Relaxed structures: In3Ga5P2As6

In In3Ga5P2As6, one In atom in 6 (site 3 of 3) was replaced by Mg, Si or Zn. All runs used one cell of 32 atoms, in which the atoms and the lattice relaxed.

In3Ga5P2As6 (P1), relaxed in r2SCAN:
32
Lattice="0.0006 -8.1603 -0.0004 8.9158 -2.0407 -0.0108 0.4564 2.0406 10.6227" pbc="T T T"
Ga 8.848 -6.12 0.035
Ga 8.848 -2.04 0.035
P 4.305 -6.121 1.101
P 4.305 -2.041 1.102
Ga 5.564 -8.161 1.317
Ga 5.564 -4.081 1.317
As 1.098 -4.08 2.256
As 1.098 0 2.256
Ga 2.487 -6.12 2.64
Ga 2.487 -2.04 2.64
As 6.43 -8.16 3.576
As 6.43 -4.08 3.576
In 7.98 -6.12 3.912
In 7.98 -2.04 3.912
P 3.373 -6.121 4.886
P 3.373 -2.041 4.887
Ga 4.649 -8.16 5.251
Ga 4.649 -4.08 5.251
As 8.82 -6.122 6.356
As 8.819 -2.042 6.356
In 1.467 -6.121 6.583
In 1.467 -2.041 6.583
As 5.646 -4.08 7.551
As 5.646 0 7.551
Ga 7.001 -6.12 7.979
Ga 7.001 -2.04 7.979
As 2.223 -6.119 9.064
As 2.223 -2.039 9.064
In 3.767 -4.079 9.4
In 3.767 0.001 9.4
As 7.898 -6.12 10.321
As 7.898 -2.04 10.322

In3Ga5P2As6 (P1), relaxed in PBEsol:
32
Lattice="0.0007 -8.1421 -0.0009 8.8882 -2.0363 -0.0092 0.4569 2.0367 10.5953" pbc="T T T"
Ga 8.818 -6.106 0.038
Ga 8.818 -2.035 0.038
P 4.291 -6.108 1.099
P 4.291 -2.037 1.1
Ga 5.543 -8.143 1.312
Ga 5.543 -4.072 1.312
As 1.097 -4.071 2.248
As 1.097 0 2.249
Ga 2.479 -6.106 2.635
Ga 2.479 -2.035 2.636
As 6.411 -8.144 3.568
As 6.411 -4.073 3.568
In 7.958 -6.108 3.901
In 7.958 -2.037 3.901
P 3.367 -6.107 4.872
P 3.366 -2.036 4.873
Ga 4.632 -8.141 5.241
Ga 4.632 -4.07 5.241
As 8.796 -6.107 6.339
As 8.795 -2.036 6.34
In 1.469 -6.106 6.56
In 1.468 -2.035 6.56
As 5.629 -4.07 7.533
As 5.629 0.001 7.534
Ga 6.979 -6.105 7.963
Ga 6.979 -2.034 7.963
As 2.218 -6.105 9.037
As 2.218 -2.034 9.037
In 3.758 -4.069 9.379
In 3.758 0.002 9.38
As 7.875 -6.105 10.296
As 7.875 -2.034 10.297

In3Ga5P2As6 (P1), relaxed in r2SCAN+D3(BJ)-ATM:
32
Lattice="0.0006 -8.1279 -0.0003 8.8826 -2.0326 -0.012 0.4531 2.0323 10.5827" pbc="T T T"
Ga 8.813 -6.096 0.035
Ga 8.813 -2.032 0.035
P 4.289 -6.097 1.097
P 4.289 -2.033 1.097
Ga 5.543 -8.128 1.31
Ga 5.542 -4.064 1.31
As 1.095 -4.064 2.247
As 1.095 0 2.247
Ga 2.477 -6.096 2.629
Ga 2.477 -2.032 2.63
As 6.405 -8.127 3.561
As 6.405 -4.063 3.561
In 7.952 -6.094 3.895
In 7.951 -2.03 3.895
P 3.362 -6.097 4.867
P 3.361 -2.033 4.867
Ga 4.632 -8.128 5.231
Ga 4.631 -4.064 5.231
As 8.785 -6.1 6.332
As 8.785 -2.036 6.332
In 1.463 -6.099 6.556
In 1.462 -2.035 6.556
As 5.624 -4.065 7.521
As 5.623 -0.001 7.521
Ga 6.973 -6.096 7.95
Ga 6.973 -2.032 7.95
As 2.211 -6.094 9.03
As 2.211 -2.03 9.03
In 3.752 -4.062 9.364
In 3.752 0.002 9.364
As 7.866 -6.096 10.282
As 7.866 -2.032 10.283

Mg substituting for In (site 3 of 3) in In3Ga5P2As6 (P1), 1 in 6, relaxed in r2SCAN:
32
Lattice="0.0004 -8.0514 -0.0002 8.9667 -2.0133 -0.0102 0.4597 2.013 10.6356" pbc="T T T"
Ga 8.891 -6.045 0.015
Ga 8.895 -2.006 0.014
P 4.315 -6.04 1.097
P 4.307 -2.014 1.096
Ga 5.578 -8.072 1.317
Ga 5.579 -4.006 1.323
As 1.098 -4.022 2.245
As 1.095 -0.004 2.246
Ga 2.499 -6.039 2.641
Ga 2.523 -2.012 2.638
As 6.466 -8.043 3.568
As 6.46 -4.037 3.583
In 8.06 -6.04 3.922
In 8.042 -2.014 3.907
P 3.389 -6.043 4.89
P 3.393 -2.008 4.894
Ga 4.706 -8.051 5.267
Ga 4.677 -4.026 5.264
As 8.871 -6.03 6.371
As 8.863 -2.022 6.355
In 1.508 -6.039 6.624
In 1.526 -2.01 6.631
As 5.665 -4.025 7.566
As 5.648 0 7.558
Ga 7.029 -6.062 7.978
Ga 7.033 -1.988 7.978
As 2.235 -6.111 9.092
As 2.236 -1.941 9.101
In 3.756 -4.027 9.407
Mg 3.872 0.001 9.426
As 7.915 -6.04 10.327
As 7.92 -2.011 10.332

Mg substituting for In (site 3 of 3) in In3Ga5P2As6 (P1), 1 in 6, relaxed in PBEsol:
32
Lattice="0.0006 -8.0241 -0.0006 8.9439 -2.0067 -0.011 0.4576 2.0068 10.6115" pbc="T T T"
Ga 8.861 -6.024 0.014
Ga 8.867 -1.999 0.013
P 4.3 -6.02 1.09
P 4.295 -2.007 1.104
Ga 5.561 -8.042 1.311
Ga 5.561 -3.996 1.32
As 1.094 -4.009 2.236
As 1.091 -0.004 2.237
Ga 2.492 -6.018 2.634
Ga 2.512 -2.005 2.637
As 6.452 -8.013 3.557
As 6.445 -4.027 3.576
In 8.048 -6.019 3.916
In 8.022 -2.007 3.895
P 3.379 -6.023 4.875
P 3.386 -2.002 4.881
Ga 4.692 -8.022 5.249
Ga 4.663 -4.013 5.255
As 8.843 -2.018 6.337
As 8.854 -6.007 6.359
In 1.51 -6.02 6.604
In 1.532 -2.002 6.613
As 5.635 0 7.532
As 5.644 -4.01 7.552
Ga 7.01 -6.039 7.959
Ga 7.016 -1.982 7.96
As 2.227 -6.1 9.069
As 2.229 -1.923 9.082
In 3.737 -4.012 9.386
Mg 3.88 0.003 9.411
As 7.889 -6.019 10.302
As 7.894 -2.004 10.309

Mg substituting for In (site 3 of 3) in In3Ga5P2As6 (P1), 1 in 6, relaxed in r2SCAN+D3(BJ)-ATM:
32
Lattice="0.0004 -8.0169 0 8.9344 -2.0047 -0.0114 0.4565 2.0042 10.5958" pbc="T T T"
Ga 8.857 -6.018 0.015
Ga 8.861 -1.998 0.013
P 4.299 -6.014 1.091
P 4.291 -2.005 1.091
Ga 5.557 -8.037 1.31
Ga 5.557 -3.99 1.316
As 1.094 -4.005 2.236
As 1.091 -0.004 2.236
Ga 2.49 -6.013 2.63
Ga 2.513 -2.004 2.627
As 6.442 -8.008 3.553
As 6.436 -4.021 3.568
In 8.035 -6.014 3.907
In 8.014 -2.005 3.89
P 3.376 -6.018 4.87
P 3.381 -2 4.874
Ga 4.688 -8.016 5.246
Ga 4.66 -4.009 5.245
As 8.838 -6.003 6.349
As 8.828 -2.014 6.331
In 1.504 -6.014 6.598
In 1.523 -2.001 6.606
As 5.642 -4.008 7.537
As 5.625 0 7.527
Ga 7.001 -6.035 7.949
Ga 7.005 -1.98 7.95
As 2.224 -6.09 9.059
As 2.227 -1.929 9.07
In 3.739 -4.011 9.37
Mg 3.861 0.001 9.389
As 7.884 -6.014 10.288
As 7.889 -2.003 10.293

Si substituting for In (site 3 of 3) in In3Ga5P2As6 (P1), 1 in 6, relaxed in r2SCAN:
32
Lattice="-0.0248 -8.153 -0.0042 8.8709 -2.0113 -0.0439 0.4224 2.045 10.568" pbc="T T T"
Ga 8.845 -6.056 0.006
Ga 8.847 -2.047 0.009
P 4.206 -2.02 0.895
P 4.265 -6.104 1.071
Ga 5.525 -8.136 1.233
Ga 5.498 -4.066 1.229
As 1.07 -4.068 2.262
As 1.086 0.014 2.259
Ga 2.452 -6.108 2.613
Ga 2.443 -2.029 2.565
As 6.318 -8.143 3.542
As 6.346 -4.044 3.502
In 7.891 -6.102 3.874
In 7.905 -2.018 3.854
P 3.319 -6.098 4.849
P 3.315 -2.018 4.816
Ga 4.577 -4.053 5.187
Ga 4.56 0.009 5.232
As 8.752 -6.099 6.347
As 8.698 -1.986 6.311
In 1.423 -1.999 6.543
In 1.439 -6.15 6.553
As 5.591 -4.056 7.469
As 5.461 0.037 7.631
Ga 6.91 -6.093 7.953
Ga 6.891 -2.009 7.951
As 2.298 -6.247 9.042
As 2.308 -1.884 9.033
In 3.741 -4.067 9.315
Si 3.721 0.007 9.353
As 7.89 -6.074 10.232
As 7.837 -2.009 10.243

Si substituting for In (site 3 of 3) in In3Ga5P2As6 (P1), 1 in 6, relaxed in PBEsol:
32
Lattice="-0.0239 -8.1341 -0.0053 8.8426 -2.0075 -0.0446 0.4201 2.0416 10.5419" pbc="T T T"
Ga 8.819 -6.041 0.006
Ga 8.818 -2.043 0.01
P 4.197 -2.013 0.894
P 4.253 -6.093 1.068
Ga 5.509 -8.119 1.228
Ga 5.478 -4.056 1.223
As 1.072 -4.059 2.257
As 1.086 0.014 2.255
Ga 2.447 -6.094 2.606
Ga 2.44 -2.023 2.557
As 6.299 -8.124 3.535
As 6.325 -4.037 3.494
In 7.881 -2.014 3.841
In 7.87 -6.087 3.862
P 3.312 -6.084 4.836
P 3.305 -2.013 4.803
Ga 4.558 -4.044 5.176
Ga 4.541 0.008 5.225
As 8.724 -6.086 6.329
As 8.666 -1.98 6.294
In 1.437 -6.136 6.529
In 1.417 -1.992 6.519
As 5.57 -4.047 7.449
As 5.441 0.037 7.612
Ga 6.885 -6.08 7.937
Ga 6.863 -2.004 7.934
As 2.285 -6.227 9.014
As 2.298 -1.882 9.003
In 3.728 -4.058 9.294
Si 3.709 0.01 9.329
As 7.868 -6.058 10.207
As 7.811 -2.004 10.218

Si substituting for In (site 3 of 3) in In3Ga5P2As6 (P1), 1 in 6, relaxed in r2SCAN+D3(BJ)-ATM:
32
Lattice="-0.0256 -8.1203 -0.004 8.833 -2.0022 -0.0449 0.4194 2.0366 10.5307" pbc="T T T"
Ga 8.806 -6.03 0.006
Ga 8.808 -2.039 0.009
P 4.189 -2.01 0.892
P 4.247 -6.081 1.066
Ga 5.501 -8.104 1.227
Ga 5.474 -4.049 1.223
As 1.084 0.014 2.25
As 1.068 -4.051 2.253
Ga 2.442 -6.083 2.602
Ga 2.435 -2.02 2.556
As 6.29 -8.11 3.528
As 6.317 -4.028 3.489
In 7.874 -2.01 3.838
In 7.859 -6.077 3.86
P 3.306 -6.073 4.83
P 3.302 -2.009 4.799
Ga 4.556 -4.037 5.169
Ga 4.542 0.009 5.215
As 8.712 -6.074 6.325
As 8.657 -1.977 6.29
In 1.433 -6.126 6.528
In 1.417 -1.991 6.52
As 5.564 -4.039 7.441
As 5.434 0.038 7.603
Ga 6.877 -6.069 7.925
Ga 6.857 -2 7.924
As 2.283 -6.222 9.011
As 2.294 -1.876 9.002
In 3.721 -4.051 9.281
Si 3.703 0.008 9.321
As 7.855 -6.049 10.195
As 7.801 -2.001 10.206

Zn substituting for In (site 3 of 3) in In3Ga5P2As6 (P1), 1 in 6, relaxed in r2SCAN:
32
Lattice="0.0007 -8.034 -0.0005 8.926 -2.0092 -0.0068 0.4616 2.0091 10.583" pbc="T T T"
Ga 8.89 -6.017 0.002
Ga 8.89 -2.016 0.002
P 4.264 -2.007 0.989
P 4.305 -6.029 1.082
Ga 5.561 -8.062 1.293
Ga 5.548 -3.99 1.288
As 1.099 -4.014 2.234
As 1.097 -0.003 2.232
Ga 2.497 -6.027 2.625
Ga 2.52 -2.006 2.595
As 6.413 -8.034 3.566
As 6.42 -4.02 3.551
In 8.015 -6.029 3.904
In 8.005 -2.007 3.888
P 3.372 -6.03 4.869
P 3.367 -2.005 4.859
Ga 4.651 -4.014 5.24
Ga 4.663 -0.003 5.285
As 8.799 -2.004 6.337
As 8.822 -6.031 6.36
In 1.51 -6.036 6.608
In 1.502 -1.997 6.605
As 5.643 -4.017 7.527
As 5.538 0.001 7.617
Ga 6.978 -6.06 7.964
Ga 6.976 -1.972 7.962
As 2.305 -6.162 9.055
As 2.305 -1.872 9.052
In 3.744 -4.017 9.353
Zn 3.844 0.001 9.409
As 7.924 -6.025 10.276
As 7.904 -2.008 10.281

Zn substituting for In (site 3 of 3) in In3Ga5P2As6 (P1), 1 in 6, relaxed in PBEsol:
32
Lattice="0.001 -8.0071 -0.0009 8.9014 -2.0029 -0.0065 0.4607 2.0029 10.5552" pbc="T T T"
Ga 8.865 -5.998 -0.001
Ga 8.864 -2.009 0
P 4.249 -2 0.984
P 4.291 -6.01 1.076
Ga 5.543 -8.035 1.289
Ga 5.529 -3.978 1.284
As 1.098 -4.001 2.224
As 1.095 -0.004 2.222
Ga 2.492 -6.007 2.618
Ga 2.514 -2 2.591
As 6.402 -4.009 3.542
As 6.395 -8.006 3.558
In 7.999 -6.009 3.893
In 7.986 -2.001 3.874
P 3.359 -1.998 4.845
P 3.365 -6.01 4.854
Ga 4.636 -4 5.231
Ga 4.647 -0.003 5.275
As 8.799 -6.011 6.345
As 8.775 -1.997 6.318
In 1.513 -6.016 6.587
In 1.504 -1.989 6.584
As 5.624 -4.003 7.512
As 5.514 0.001 7.604
Ga 6.956 -6.041 7.946
Ga 6.956 -1.964 7.944
As 2.304 -6.153 9.029
As 2.304 -1.854 9.026
In 3.726 -4.003 9.328
Zn 3.839 0.002 9.391
As 7.902 -6.005 10.249
As 7.881 -2.001 10.256

Zn substituting for In (site 3 of 3) in In3Ga5P2As6 (P1), 1 in 6, relaxed in r2SCAN+D3(BJ)-ATM:
32
Lattice="0.0007 -8.001 -0.0004 8.8935 -2.001 -0.0075 0.459 2.0007 10.5431" pbc="T T T"
Ga 8.857 -5.993 0.002
Ga 8.856 -2.008 0.002
P 4.249 -1.999 0.984
P 4.29 -6.005 1.077
Ga 5.54 -8.029 1.287
Ga 5.527 -3.974 1.282
As 1.096 -3.998 2.224
As 1.094 -0.004 2.222
Ga 2.488 -6.003 2.614
Ga 2.512 -1.998 2.585
As 6.395 -4.004 3.537
As 6.389 -8 3.553
In 7.988 -6.004 3.888
In 7.978 -1.999 3.871
P 3.36 -6.005 4.849
P 3.355 -1.996 4.839
Ga 4.634 -3.997 5.22
Ga 4.645 -0.003 5.266
As 8.788 -6.006 6.338
As 8.765 -1.996 6.313
In 1.506 -6.012 6.582
In 1.498 -1.988 6.579
As 5.62 -4.001 7.499
As 5.516 0.001 7.589
Ga 6.95 -6.036 7.935
Ga 6.948 -1.964 7.934
As 2.295 -6.14 9.022
As 2.295 -1.862 9.019
In 3.727 -4.001 9.317
Zn 3.831 0.001 9.373
As 7.894 -6.001 10.237
As 7.874 -2 10.243
